Trigonal W2TiMoTe8 from first principles

The starting structure is that of MoTe2 (P6_3/mmc), with 1/2 of the Mo replaced by W and 1/4 of the Mo replaced by Ti in one ordered arrangement.

VASP relaxed the cell in r2SCAN+rVV10, with PBE PAW potentials (Ti_sv, Mo_sv, Te, W_sv), a 450 eV cutoff, Gaussian smearing of 0.1 eV. A copy was also relaxed with rev-vdW-DF2 (VASP).

Computing times, on virtual CPUs of a shared Intel Xeon server
Method | k-points | One run
r2SCAN+rVV10 (VASP) | 11×11×1 | 8.3 min on 16 CPUs
rev-vdW-DF2 (VASP) | 11×11×1 | 3.7 min on 12 CPUs
LAK (VASP) | 11×11×1 | 28 min on 2 CPUs
mBEEF (VASP) | 11×11×1 | 11 min on 2 CPUs
HSE06 (VASP) | 10×10×1 | 43 min on 16 CPUs
One run is the wall time to compute the 12-atom cell from scratch, at fixed geometry with those k-points, plus any analysis of its bands, orbitals and charges, which differs between methods. HSE06 (VASP) takes its exact exchange from every second k-point along each axis.

The density of states is a broadened average over interpolated bands, and can be 20% or more from the value at the Fermi level itself.

Property | r2SCAN+rVV10 | rev-vdW-DF2
Formation energy (eV/atom) | −0.284 | −0.232
Volume per atom (Å³) | 26.33 | 25.77
Density of states within 0.4 eV of E_F (states/eV per atom) | 0.23 | 0.33

It has no band gap in r2SCAN+rVV10, and the states at the Fermi level are mainly Ti d and Te p.

data_W2TiMoTe8
_symmetry_space_group_name_H-M 'P3m1'
_symmetry_Int_Tables_number 156
_cell_length_a 3.591
_cell_length_b 3.591
_cell_length_c 28.281
_cell_angle_alpha 90
_cell_angle_beta 90
_cell_angle_gamma 120
loop_
_atom_site_label
_atom_site_fract_x
_atom_site_fract_y
_atom_site_fract_z
Ti1 0.6667 0.3333 0.3749
Mo1 0.3333 0.6667 0.1244
Te1 0.3333 0.6667 0.3108
Te2 0.6667 0.3333 0.0615
Te3 0.6667 0.3333 0.1874
Te4 0.3333 0.6667 0.4389
Te5 0.3333 0.6667 0.8121
Te6 0.6667 0.3333 0.5625
Te7 0.6667 0.3333 0.6886
Te8 0.3333 0.6667 0.9382
W1 0.3333 0.6667 0.6256
W2 0.6667 0.3333 0.8751